Relaxed structures: NaLiTa2O6

Biaxial strain was applied to NaLiTa2O6 in the (10-10) plane. Positive strain is tensile. Indices refer to the conventional cell of the ordered crystal (R3). The atoms and the rest of the lattice relaxed, so that the only stress is the imposed one.

NaLiTa2O6 (R3), -1% biaxial strain in the (10-10) plane, relaxed in PBE (VASP):
10
Lattice="2.6718 -4.5845 1.5621 -2.672 -4.5845 1.5623 0.0002 -4.5891 -3.1379" pbc="T T T"
O 0.568 -5.923 -1.585
O -1.083 -8.25 -1.13
O 1.508 -8.256 -0.399
Li -0.011 -9.865 -0.007
Ta 0.005 -6.905 -0.018
Na -0.01 -3.329 -0.003
Ta -0.004 -0.071 -0.009
O -1.632 -5.922 0.295
O 1.07 -5.924 1.274
O -0.413 -8.241 1.521

NaLiTa2O6 (R3), -2% biaxial strain in the (10-10) plane, relaxed in PBE (VASP):
10
Lattice="2.6451 -4.5365 1.5672 -2.6447 -4.5365 1.5664 -0.0005 -4.546 -3.1611" pbc="T T T"
O 0.584 -5.858 -1.6
O -1.06 -8.161 -1.151
O 1.502 -8.175 -0.39
Li -0.01 -9.795 -0.022
Ta 0.011 -6.835 -0.037
Na -0.021 -3.305 -0.005
Ta -0.008 -0.07 -0.019
O -1.629 -5.857 0.278
O 1.048 -5.857 1.29
O -0.419 -8.14 1.531

NaLiTa2O6 (R3), -3% biaxial strain in the (10-10) plane, relaxed in PBE (VASP):
10
Lattice="2.6187 -4.4884 1.5735 -2.6171 -4.4884 1.5709 -0.0016 -4.5033 -3.1874" pbc="T T T"
O 0.596 -5.796 -1.616
O -1.04 -8.071 -1.174
O 1.494 -8.098 -0.381
Ta 0.019 -6.764 -0.057
Li -0.002 -9.718 -0.041
Na -0.033 -3.279 -0.007
O -1.625 -5.793 0.263
O 1.025 -5.792 1.306
O -0.424 -8.041 1.542
Ta 2.607 -4.556 1.543

NaLiTa2O6 (R3), -3% biaxial strain in the (10-10) plane, other dimensions held, relaxed in PBE (VASP):
10
Lattice="2.6179 -4.4934 1.5582 -2.6179 -4.4934 1.5582 0 -4.4934 -3.1164" pbc="T T T"
O 0.613 -5.794 -1.576
O -1.028 -8.079 -1.144
O 1.505 -8.077 -0.345
Li -0.002 -9.719 -0.003
Ta 0.012 -6.764 -0.022
Na -0.018 -3.261 0.005
Ta -0.006 -0.074 -0.021
O -1.647 -5.805 0.245
O 1.009 -5.792 1.335
O -0.437 -8.055 1.526
